Mo6FeCo6 (R-3m)

The starting structure is that of W6Fe7 (R-3m), with the Fe on one of its sites replaced by Co, and W replaced by Mo.

VASP relaxed the atoms and the lattice in PBE, with PBE PAW potentials (Fe_pv, Co, Mo_pv), a 520 eV cutoff, Gaussian smearing of 0.1 eV and 6×6×6 k-points along the computed cell's own vectors. The spins are collinear and spin–orbit coupling is left out, so no moment has an orbital part. An atom's moment is the part within a sphere round it, so the atoms' moments needn't add up to the cell's. In a test, such moments on V to Ni lay typically 0.2 to 0.4 μB from measured ordered moments. In a test, a search of spin orders like the one below ended with antiparallel spins for three in four known antiferromagnets, and with parallel ones for seven in eight ferromagnets.

Computing times, on virtual CPUs of a shared server
Method | k-points | Work | Runs | Total CPU time
PBE (VASP) | 6×6×6 | 1 cell of 26 atoms, relaxed | 9 | 20 h
A total includes any relaxation, mostly from another method's geometry, and further runs for band edges, spin states, other properties or references, whose cells and meshes can differ.

The PBE formation energy is against the pure elements, each relaxed by the same method, and has no fitted corrections. In a test on known compounds, such values lay typically 0.05 eV per atom from measured enthalpies, and over 0.18 in one case of ten. It doesn't show whether the crystal is stable against other compounds.

The crystal is trigonal (R-3m). Its 26-atom cell in extended XYZ format, in Å:
26
Lattice="-2.3775 4.118 0 2.3775 4.118 0 0 -2.7453 -16.9159" pbc="T T T"
Fe 0 0 0
Fe 0 2.745 -8.458
Co 0 4.125 -10.41
Co 1.195 2.055 -10.41
Co -1.195 2.055 -10.41
Co -1.183 2.063 -14.964
Co 0 4.111 -14.964
Co 1.183 2.063 -14.964
Co 0 1.38 -1.952
Co -1.183 3.428 -1.952
Co 1.183 3.428 -1.952
Co 1.195 3.435 -6.506
Co 0 1.366 -6.506
Co -1.195 3.435 -6.506
Mo 0 5.491 -12.702
Mo 0 2.745 -12.672
Mo 0 0 -16.569
Mo 0 0 -8.805
Mo 0 0 -13.94
Mo 0 0 -11.434
Mo 0 2.745 -4.244
Mo 0 0 -4.214
Mo 0 5.491 -8.111
Mo 0 5.491 -0.347
Mo 0 5.491 -5.482
Mo 0 5.491 -2.976

Spin moments in μB, in the same order of atoms:
PBE: 2.17 −2.17 −0.20 −0.20 −0.20 0.20 0.20 0.20 0.20 0.20 0.20 −0.20 −0.20 −0.20 −0.11 0.11 0.02 −0.02 −0.04 0.04 0.11 −0.11 −0.02 0.02 0.04 −0.04

Net spin moment of the 26-atom cell: PBE gives 0.00 μB
Formation energy: PBE gives −0.041 eV/atom
Volume: PBE gives 12.74 Å³ per atom

In PBE the state given has antiparallel spins that cancel, and no gap or one of under 0.1 eV. Its spins started with sizes of 3 μB on Fe. The cell was doubled to hold this order. The crystal was first relaxed from a start with parallel spins, and two other patterns of signs were then tried at that geometry. The lower lay 17 meV per atom of Fe below the first state, so it was relaxed in its turn and is the one given. The first had parallel spins, with a net moment of 6.32 μB for this cell. An order that wasn't tried may lie lower. The relaxation kept the symmetry of the atoms and their starting spins. Any distortions of under 0.02 Å were then averaged out.